Crystal record: HgBa2Ca2Mn3O8 (P4/mmm)

HgBa2Ca2Mn3O8 was derived from HgBa2Ca2Cu3O8 (P4/mmm) by replacing Cu by Mn.

VASP relaxed the cell in PBEsol, with PBE PAW potentials (O, Ca_sv, Mn_pv, Ba_sv_GW, Hg), a 520 eV cutoff, Gaussian smearing of 0.1 eV. A copy was also relaxed with the machine-learned potential SevenNet-0.

Computing times, on virtual CPUs of a shared server
Method | k-points | One run
PBEsol (VASP) | 8×8×2 | 6.2 min on 16 CPUs
SevenNet-0 | n/a | under 1 s on 1 CPU
One run is the wall time to compute the 16-atom cell from scratch, at fixed geometry with those k-points, plus any analysis of its bands, orbitals and charges, which differs between methods.

An atom moved by 0.9 Å as the cell relaxed, so its bonds may not be those that it was built with. The density of states is a broadened average over interpolated bands, and can be 20% or more from the value at the Fermi level itself. PBEsol often misses the gap of magnetic compounds like this one. The formation energy's elemental references include antiferromagnetic fcc Mn. The spins were started parallel, and another order may lie lower.

data_HgBa2Ca2Mn3O8
_symmetry_space_group_name_H-M 'P4/mmm'
_symmetry_Int_Tables_number 123
_cell_length_a 3.821
_cell_length_b 3.821
_cell_length_c 16.3
_cell_angle_alpha 90
_cell_angle_beta 90
_cell_angle_gamma 90
loop_
_atom_site_label
_atom_site_fract_x
_atom_site_fract_y
_atom_site_fract_z
O1 0 0.5 0.5
O2 0 0 0.1788
O3 0 0.5 0.3088
Ca1 0.5 0.5 0.3983
Mn1 0 0 0.295
Mn2 0 0 0.5
Ba1 0.5 0.5 0.1764
Hg1 0 0 0

At 0 K, SevenNet-0 finds a vibration that is very soft or unstable.

Property | Method and value
Formation energy (eV/atom) | PBEsol gives −2.185
Spin moment per atom (μB) | PBEsol gives 0.66
Volume per atom (Å³) | PBEsol gives 14.87, SevenNet-0 gives 17.06
Bulk modulus (GPa) | SevenNet-0 gives 39
Density of states within 0.4 eV of E_F (states/eV per atom) | PBEsol gives 0.29

It has no band gap in PBEsol, and the states at the Fermi level are mainly Mn d and O p.